Hexagonal Ba2Cu2BiAs from first principles

This crystal was built from BaCuBi (P63/mmc) by making a 1 + 1 superlattice of Bi and As (0001) planes.

Method
VASP relaxed the cell in r2SCAN, with PBE PAW potentials (Cu, As, Ba_sv_GW, Bi_d), a 520 eV cutoff, Gaussian smearing of 0.1 eV. That geometry also served for the hybrid HSE06 (VASP). A copy was also relaxed with PBEsol (GPAW) and the machine-learned potential PET-MAD-S 1.6.

Computing times, on virtual CPUs of a shared Intel Xeon server
Method | k-points | One run
r2SCAN (VASP) | 10×10×4 | not given
r2SCAN (GPAW) | 10×10×4 | 1.7 min on 6 CPUs
PBEsol (GPAW) | 10×10×4 | 2 min on 2 CPUs
HSE03 (VASP) | 5×5×2 | not given
HSE06 (VASP) | 10×10×4 | not given
PET-MAD-S 1.6 | n/a | under 1 s on 1 CPU
One run is the wall time to compute the 6-atom cell from scratch, at fixed geometry with those k-points, plus any analysis of its bands, orbitals and charges, which differs between methods. HSE06 (VASP) takes its exact exchange from every second k-point along each axis.

HSE06 tends to make a metal's bands too wide and its moments too large, so a GGA is often nearer to measurement. The density of states is a broadened average over interpolated bands, and can be 20% or more from the value at the Fermi level itself.

Structure
data_Ba2Cu2BiAs
_symmetry_space_group_name_H-M 'P-6m2'
_symmetry_Int_Tables_number 187
_cell_length_a 4.543
_cell_length_b 4.543
_cell_length_c 9.422
_cell_angle_alpha 90
_cell_angle_beta 90
_cell_angle_gamma 120
loop_
_atom_site_label
_atom_site_fract_x
_atom_site_fract_y
_atom_site_fract_z
Cu1 0.3333 0.6667 0
Cu2 0.6667 0.3333 0.5
Ba1 0 0 0.2629
As1 0.3333 0.6667 0.5
Bi1 0.6667 0.3333 0

Properties
Property | Method and value
Formation energy (eV/atom) | r2SCAN gives −0.764, PBEsol gives −0.627, PET-MAD-S 1.6 gives −0.783
Volume per atom (Å³) | r2SCAN gives 28.07, PBEsol gives 27.24, PET-MAD-S 1.6 gives 28.04
Bulk modulus (GPa) | PET-MAD-S 1.6 gives 50
Density of states within 0.4 eV of E_F (states/eV per atom) | r2SCAN gives 0.22, HSE06 gives 0.13, PBEsol gives 0.30

It has no band gap in r2SCAN, and the states at the Fermi level are mainly Ba d, Cu p and Cu d. It has none in HSE06 either.

Stability
At 0 K, PET-MAD-S 1.6 finds no imaginary vibration in a supercell of 24 atoms.